Crystal record: YAgS2 (I41/amd)

This crystal was built from HoAgSe2 (I41md) by replacing Se by S, then replacing Ho by Y.

PBEsol: plane-wave DFT, gave the structure
HSE06: hybrid DFT, at the PBEsol geometry
MACE-MPA-0: machine-learned potential, relaxed for itself

Computing times, on virtual CPUs of a shared Intel Xeon (Granite Rapids) server
Method | k-points | One run
PBEsol | 8×8×8 | 76 s on 1 CPU
r2SCAN | 8×8×8 | 1.9 min on 1 CPU
HSE06 | 4×4×4 | 2.1 min on 2 CPUs
MACE-MPA-0 | n/a | under 1 s on 1 CPU
One run is the wall time to compute the 8-atom cell from scratch, at fixed geometry with those k-points, plus any analysis of its bands, orbitals and charges, which differs between methods.

A machine-learned potential finds that this structure, once disturbed, distorts and gains at least 30 meV per atom. The formation energy's elemental references include the S8 molecule.

The crystal is tetragonal (I41/amd). Its primitive cell in POSCAR format:
YAgS2
1.0
-5.3792 0 0
0 5.3792 0
2.6896 -2.6896 -5.7773
S Ag Y
4 2 2
Direct
0.7553 0.2553 0.5106
0.0053 0.0053 0.0106
0.2247 0.7247 0.4494
0.4747 0.4747 0.9494
0.49 0.99 0.98
0.74 0.74 0.48
0.99 0.49 0.98
0.24 0.24 0.48

Y has 6 S at 2.70 to 2.71 Å; Ag has 6 S at 2.70 to 3.07 Å.

Band gap (eV): PBEsol gives 0.59, HSE06 gives 1.75
Formation energy (eV/atom): PBEsol gives −1.340, MACE-MPA-0 gives −1.309
Volume per atom (Å³): PBEsol gives 20.90, MACE-MPA-0 gives 22.47
Harmonic-mean electron mass (m_e): PBEsol gives 0.252
Harmonic-mean hole mass (m_e): PBEsol gives 0.42
Highest TO phonon at Γ (cm⁻¹): PBEsol gives 298, MACE-MPA-0 gives 258

In PBEsol the gap is indirect; the valence edge is mainly S p and Ag d; the conduction edge is mainly Ag s and S s.

At 0 K, PBEsol finds it unstable, with imaginary vibration at the zone centre (down to 47i cm⁻¹).